Relaxed structures: SnPt4Se10

In SnPt4Se10, one Sn atom in 4 was replaced by Ga, Pb or Bi. All runs used one cell of 60 atoms, in which the atoms and the lattice relaxed.

SnPt4Se10 (P-3m1), relaxed in rVV10 (our DFT code):
{"group": "P-3m1", "cell": {"a": 3.846, "c": 26.688}, "sites": [["Pt", "2c", 0, 0, 0.2126], ["Pt", "2c", 0, 0, 0.4043], ["Se", "2d", "1/3", "2/3", 0.0617], ["Se", "2d", "1/3", "2/3", 0.2613], ["Se", "2d", "1/3", "2/3", 0.4532], ["Se", "2d", "1/3", "2/3", 0.6447], ["Se", "2d", "1/3", "2/3", 0.8366], ["Sn", "1a", 0, 0, 0]]}

SnPt4Se10 (P-3m1), relaxed in optPBE-vdW (VASP):
{"group": "P-3m1", "cell": {"a": 3.815, "c": 27.778}, "sites": [["Pt", "2c", 0, 0, 0.214], ["Pt", "2c", 0, 0, 0.4048], ["Se", "2d", "1/3", "2/3", 0.1668], ["Se", "2d", "1/3", "2/3", 0.3578], ["Se", "2d", "1/3", "2/3", 0.5482], ["Se", "2d", "1/3", "2/3", 0.7392], ["Se", "2d", "1/3", "2/3", 0.941], ["Sn", "1a", 0, 0, 0]]}

SnPt4Se10 (P-3m1), relaxed in HSE06+D3(BJ) (our DFT code):
{"group": "P-3m1", "cell": {"a": 3.724, "c": 25.284}, "sites": [["Pt", "2c", 0, 0, 0.217], ["Pt", "2c", 0, 0, 0.4058], ["Se", "2d", "1/3", "2/3", 0.1667], ["Se", "2d", "1/3", "2/3", 0.3559], ["Se", "2d", "1/3", "2/3", 0.5444], ["Se", "2d", "1/3", "2/3", 0.7334], ["Se", "2d", "1/3", "2/3", 0.9373], ["Sn", "1a", 0, 0, 0]]}

Ga substituting for Sn in SnPt4Se10 (P-3m1), 1 in 4, relaxed in r2SCAN+D3(BJ) (our DFT code):
{"group": "P-3m1", "cell": {"a": 7.496, "c": 26.466}, "sites": [["Ga", "1a", 0, 0, 0], ["Pt", "2c", 0, 0, 0.2112], ["Pt", "2c", 0, 0, 0.4033], ["Pt", "6i", 0, 0.5, 0.5967], ["Pt", "6i", 0.0002, 0.5001, 0.211], ["Se", "2d", "1/3", "2/3", 0.1618], ["Se", "2d", "1/3", "2/3", 0.3548], ["Se", "2d", "1/3", "2/3", 0.5481], ["Se", "2d", "1/3", "2/3", 0.7408], ["Se", "2d", "1/3", "2/3", 0.9394], ["Se", "6i", 0.1621, 0.3241, 0.058], ["Se", "6i", 0.1664, 0.3329, 0.8378], ["Se", "6i", 0.1667, 0.3333, 0.4518], ["Se", "6i", 0.1667, 0.3334, 0.6452], ["Se", "6i", 0.1668, 0.3337, 0.2592], ["Sn", "3e", 0, 0.5, 0]]}

Ga substituting for Sn in SnPt4Se10 (P-3m1), 1 in 4, relaxed in rVV10 (our DFT code):
{"group": "P-3m1", "cell": {"a": 7.681, "c": 26.395}, "sites": [["Ga", "1a", 0, 0, 0], ["Pt", "2c", 0, 0, 0.2095], ["Pt", "2c", 0, 0, 0.4028], ["Pt", "6i", 0, 0.5, 0.5971], ["Pt", "6i", 0.0003, 0.5001, 0.2093], ["Se", "2d", "1/3", "2/3", 0.1591], ["Se", "2d", "1/3", "2/3", 0.3533], ["Se", "2d", "1/3", "2/3", 0.5475], ["Se", "2d", "1/3", "2/3", 0.7413], ["Se", "2d", "1/3", "2/3", 0.9377], ["Se", "6i", 0.1619, 0.3237, 0.0598], ["Se", "6i", 0.1664, 0.3328, 0.8404], ["Se", "6i", 0.1667, 0.3333, 0.4524], ["Se", "6i", 0.1667, 0.3334, 0.6467], ["Se", "6i", 0.1669, 0.3338, 0.2587], ["Sn", "3e", 0, 0.5, 0]]}

Ga substituting for Sn in SnPt4Se10 (P-3m1), 1 in 4, relaxed in optPBE-vdW (VASP):
{"group": "P-3m1", "cell": {"a": 7.63, "c": 27.16}, "sites": [["Ga", "1a", 0, 0, 0], ["Pt", "2c", 0, 0, 0.2091], ["Pt", "2c", 0, 0, 0.4025], ["Pt", "6i", 0, 0.5, 0.5975], ["Pt", "6i", 0.0002, 0.5001, 0.2089], ["Se", "2d", "1/3", "2/3", 0.1604], ["Se", "2d", "1/3", "2/3", 0.3544], ["Se", "2d", "1/3", "2/3", 0.5494], ["Se", "2d", "1/3", "2/3", 0.7432], ["Se", "2d", "1/3", "2/3", 0.9395], ["Se", "6i", 0.162, 0.324, 0.0579], ["Se", "6i", 0.1665, 0.3329, 0.8392], ["Se", "6i", "1/6", 0.3333, 0.4506], ["Se", "6i", 0.1667, 0.3334, 0.6456], ["Se", "6i", 0.1668, 0.3337, 0.2568], ["Sn", "3e", 0, 0.5, 0]]}

Ga substituting for Sn in SnPt4Se10 (P-3m1), 1 in 4, relaxed in HSE06+D3(BJ) (our DFT code):
{"group": "P-3m1", "cell": {"a": 7.444, "c": 24.894}, "sites": [["Ga", "1a", 0, 0, 0], ["Pt", "2c", 0, 0, 0.2133], ["Pt", "2c", 0, 0, 0.4043], ["Pt", "6i", 0, 0.5, 0.5957], ["Pt", "6i", 0.0002, 0.5001, 0.213], ["Se", "2d", "1/3", "2/3", 0.1616], ["Se", "2d", "1/3", "2/3", 0.3536], ["Se", "2d", "1/3", "2/3", 0.5451], ["Se", "2d", "1/3", "2/3", 0.7366], ["Se", "2d", "1/3", "2/3", 0.9362], ["Se", "6i", 0.1621, 0.3242, 0.0611], ["Se", "6i", 0.1664, 0.3328, 0.838], ["Se", "6i", 0.1667, 0.3333, 0.4549], ["Se", "6i", 0.1667, 0.3334, 0.6464], ["Se", "6i", 0.1668, 0.3337, 0.2634], ["Sn", "3e", 0, 0.5, 0]]}

Pb substituting for Sn in SnPt4Se10 (P-3m1), 1 in 4, relaxed in r2SCAN+D3(BJ) (our DFT code):
{"group": "P-3m1", "cell": {"a": 7.515, "c": 26.891}, "sites": [["Pb", "1a", 0, 0, 0], ["Pt", "2c", 0, 0, 0.2153], ["Pt", "2c", 0, 0, 0.4048], ["Pt", "6i", 0, 0.5, 0.4048], ["Pt", "6i", 0.0001, 0.5, 0.7845], ["Se", "2d", "1/3", "2/3", 0.1676], ["Se", "2d", "1/3", "2/3", 0.3572], ["Se", "2d", "1/3", "2/3", 0.5476], ["Se", "2d", "1/3", "2/3", 0.7372], ["Se", "2d", "1/3", "2/3", 0.9403], ["Se", "6i", 0.1667, 0.3333, 0.2626], ["Se", "6i", "1/6", 0.3333, 0.6428], ["Se", "6i", 0.1667, 0.3334, 0.4524], ["Se", "6i", 0.1667, 0.3334, 0.8326], ["Se", "6i", 0.1739, 0.3478, 0.0609], ["Sn", "3e", 0, 0.5, 0]]}

Pb substituting for Sn in SnPt4Se10 (P-3m1), 1 in 4, relaxed in rVV10 (our DFT code):
{"group": "P-3m1", "cell": {"a": 7.71, "c": 26.519}, "sites": [["Pb", "1a", 0, 0, 0], ["Pt", "2c", 0, 0, 0.2122], ["Pt", "2c", 0, 0, 0.404], ["Pt", "6i", 0, 0.5, 0.4039], ["Pt", "6i", 0.0003, 0.5001, 0.7875], ["Se", "2d", "1/3", "2/3", 0.1633], ["Se", "2d", "1/3", "2/3", 0.3548], ["Se", "2d", "1/3", "2/3", 0.547], ["Se", "2d", "1/3", "2/3", 0.7385], ["Se", "2d", "1/3", "2/3", 0.9379], ["Se", "6i", 0.1667, 0.3333, 0.2611], ["Se", "6i", 0.1667, 0.3333, 0.6451], ["Se", "6i", 0.1667, 0.3334, 0.453], ["Se", "6i", 0.1667, 0.3335, 0.8372], ["Se", "6i", 0.1743, 0.3486, 0.0635], ["Sn", "3e", 0, 0.5, 0]]}

Pb substituting for Sn in SnPt4Se10 (P-3m1), 1 in 4, relaxed in optPBE-vdW (VASP):
{"group": "P-3m1", "cell": {"a": 7.652, "c": 27.499}, "sites": [["Pb", "1a", 0, 0, 0], ["Pt", "2c", 0, 0, 0.213], ["Pt", "2c", 0, 0, 0.4046], ["Pt", "6i", 0, 0.5, 0.5954], ["Pt", "6i", 0.0001, 0.5, 0.7868], ["Se", "2d", "1/3", "2/3", 0.1658], ["Se", "2d", "1/3", "2/3", 0.3573], ["Se", "2d", "1/3", "2/3", 0.5482], ["Se", "2d", "1/3", "2/3", 0.7396], ["Se", "2d", "1/3", "2/3", 0.9403], ["Se", "6i", 0.1667, 0.3333, 0.2601], ["Se", "6i", 0.1667, 0.3333, 0.6427], ["Se", "6i", 0.1667, 0.3334, 0.4519], ["Se", "6i", 0.1667, 0.3334, 0.8345], ["Se", "6i", 0.1743, 0.3487, 0.061], ["Sn", "3e", 0, 0.5, 0]]}

Pb substituting for Sn in SnPt4Se10 (P-3m1), 1 in 4, relaxed in HSE06+D3(BJ) (our DFT code):
{"group": "P-3m1", "cell": {"a": 7.465, "c": 25.148}, "sites": [["Pb", "1a", 0, 0, 0], ["Pt", "2c", 0, 0, 0.2168], ["Pt", "2c", 0, 0, 0.4057], ["Pt", "6i", 0, 0.5, 0.4056], ["Pt", "6i", 0.0002, 0.5001, 0.783], ["Se", "2d", "1/3", "2/3", 0.1668], ["Se", "2d", "1/3", "2/3", 0.3557], ["Se", "2d", "1/3", "2/3", 0.5445], ["Se", "2d", "1/3", "2/3", 0.7332], ["Se", "2d", "1/3", "2/3", 0.9369], ["Se", "6i", 0.1667, 0.3333, 0.2665], ["Se", "6i", 0.1667, 0.3333, 0.6443], ["Se", "6i", 0.1667, 0.3334, 0.4555], ["Se", "6i", 0.1667, 0.3334, 0.8336], ["Se", "6i", 0.1737, 0.3475, 0.0644], ["Sn", "3e", 0, 0.5, 0]]}

Bi substituting for Sn in SnPt4Se10 (P-3m1), 1 in 4, relaxed in r2SCAN+D3(BJ) (our DFT code):
{"group": "P-3m1", "cell": {"a": 7.522, "c": 26.798}, "sites": [["Bi", "1a", 0, 0, 0], ["Pt", "2c", 0, 0, 0.215], ["Pt", "2c", 0, 0, 0.4048], ["Pt", "6i", 0, 0.5, 0.4048], ["Pt", "6i", 0.0001, 0.5001, 0.7848], ["Se", "2d", "1/3", "2/3", 0.1673], ["Se", "2d", "1/3", "2/3", 0.3571], ["Se", "2d", "1/3", "2/3", 0.5476], ["Se", "2d", "1/3", "2/3", 0.7373], ["Se", "2d", "1/3", "2/3", 0.9403], ["Se", "6i", 0.1667, 0.3333, 0.6429], ["Se", "6i", 0.1667, 0.3334, 0.2624], ["Se", "6i", 0.1667, 0.3334, 0.8331], ["Se", "6i", 0.1667, 0.3334, 0.4525], ["Se", "6i", 0.1751, 0.3501, 0.0618], ["Sn", "3e", 0, 0.5, 0]]}

Bi substituting for Sn in SnPt4Se10 (P-3m1), 1 in 4, relaxed in rVV10 (our DFT code):
{"group": "P-3m1", "cell": {"a": 7.715, "c": 26.465}, "sites": [["Bi", "1a", 0, 0, 0], ["Pt", "2c", 0, 0, 0.2119], ["Pt", "2c", 0, 0, 0.4038], ["Pt", "6i", 0.0001, 0.5, 0.4038], ["Pt", "6i", 0.0003, 0.5001, 0.7879], ["Se", "2d", "1/3", "2/3", 0.1629], ["Se", "2d", "1/3", "2/3", 0.3547], ["Se", "2d", "1/3", "2/3", 0.547], ["Se", "2d", "1/3", "2/3", 0.7387], ["Se", "2d", "1/3", "2/3", 0.9379], ["Se", "6i", 0.1666, 0.3333, 0.8376], ["Se", "6i", 0.1667, 0.3333, 0.453], ["Se", "6i", 0.1667, 0.3334, 0.6453], ["Se", "6i", 0.1667, 0.3334, 0.2608], ["Se", "6i", 0.1746, 0.3493, 0.0644], ["Sn", "3e", 0, 0.5, 0]]}

Bi substituting for Sn in SnPt4Se10 (P-3m1), 1 in 4, relaxed in optPBE-vdW (VASP):
{"group": "P-3m1", "cell": {"a": 7.66, "c": 27.355}, "sites": [["Bi", "1a", 0, 0, 0], ["Pt", "2c", 0, 0, 0.2131], ["Pt", "2c", 0, 0, 0.4042], ["Pt", "6i", 0, 0.5, 0.4042], ["Pt", "6i", 0.0002, 0.5001, 0.7867], ["Se", "2d", "1/3", "2/3", 0.1656], ["Se", "2d", "1/3", "2/3", 0.3567], ["Se", "2d", "1/3", "2/3", 0.5483], ["Se", "2d", "1/3", "2/3", 0.7394], ["Se", "2d", "1/3", "2/3", 0.9401], ["Se", "6i", 0.1667, 0.3333, 0.8346], ["Se", "6i", 0.1667, 0.3333, 0.4517], ["Se", "6i", 0.1667, 0.3334, 0.6432], ["Se", "6i", 0.1667, 0.3334, 0.2603], ["Se", "6i", 0.1749, 0.3499, 0.0619], ["Sn", "3e", 0, 0.5, 0]]}

Bi substituting for Sn in SnPt4Se10 (P-3m1), 1 in 4, relaxed in HSE06+D3(BJ) (our DFT code):
{"group": "P-3m1", "cell": {"a": 7.476, "c": 24.963}, "sites": [["Bi", "1a", 0, 0, 0], ["Pt", "2c", 0, 0, 0.2155], ["Pt", "2c", 0, 0, 0.4051], ["Pt", "6i", 0.0001, 0.5, 0.4051], ["Pt", "6i", 0.0003, 0.5002, 0.7842], ["Se", "2d", "1/3", "2/3", 0.1652], ["Se", "2d", "1/3", "2/3", 0.3549], ["Se", "2d", "1/3", "2/3", 0.5448], ["Se", "2d", "1/3", "2/3", 0.7341], ["Se", "2d", "1/3", "2/3", 0.9366], ["Se", "6i", 0.1667, 0.3334, 0.8352], ["Se", "6i", 0.1667, 0.3334, 0.6451], ["Se", "6i", 0.1667, 0.3334, 0.4552], ["Se", "6i", 0.1667, 0.3334, 0.2653], ["Se", "6i", 0.1751, 0.3503, 0.0659], ["Sn", "3e", 0, 0.5, 0]]}
